Relaxed structures: CdZnSe2

Biaxial strain was applied to CdZnSe2 in the (0001) plane. Positive strain is tensile. Indices refer to the conventional cell of the ordered crystal (R3m). On the cubic axes of the simpler crystal in which Zn and Cd aren't told apart, (0001) is of the type {111}. The atoms and the rest of the lattice relaxed, so that the only stress is the imposed one.

CdZnSe2 (R3m), +1.5% biaxial strain in the (0001) plane, relaxed in PBEsol (VASP):
{"group": "R3m", "cell": {"a": 4.196, "c": 20.223}, "sites": [["Cd", "3a", 0, 0, 0.9992], ["Se", "3a", 0, 0, 0.3806], ["Se", "3a", 0, 0, 0.869], ["Zn", "3a", 0, 0, 0.5012]]}

CdZnSe2 (R3m), +3% biaxial strain in the (0001) plane, relaxed in PBEsol (VASP):
{"group": "R3m", "cell": {"a": 4.258, "c": 19.995}, "sites": [["Cd", "3a", 0, 0, 0.0002], ["Se", "3a", 0, 0, 0.3797], ["Se", "3a", 0, 0, 0.8684], ["Zn", "3a", 0, 0, 0.5017]]}

CdZnSe2 (R3m), +4.5% biaxial strain in the (0001) plane, relaxed in PBEsol (VASP):
{"group": "R3m", "cell": {"a": 4.32, "c": 19.777}, "sites": [["Cd", "3a", 0, 0, 0.0013], ["Se", "3a", 0, 0, 0.3788], ["Se", "3a", 0, 0, 0.8678], ["Zn", "3a", 0, 0, 0.5021]]}

CdZnSe2 (R3m), +4.5% biaxial strain in the (0001) plane, other dimensions held, relaxed in PBEsol (VASP):
{"group": "R3m", "cell": {"a": 4.32, "c": 20.454}, "sites": [["Cd", "3a", 0, 0, 0.0002], ["Se", "3a", 0, 0, 0.3799], ["Se", "3a", 0, 0, 0.8692], ["Zn", "3a", 0, 0, 0.5007]]}
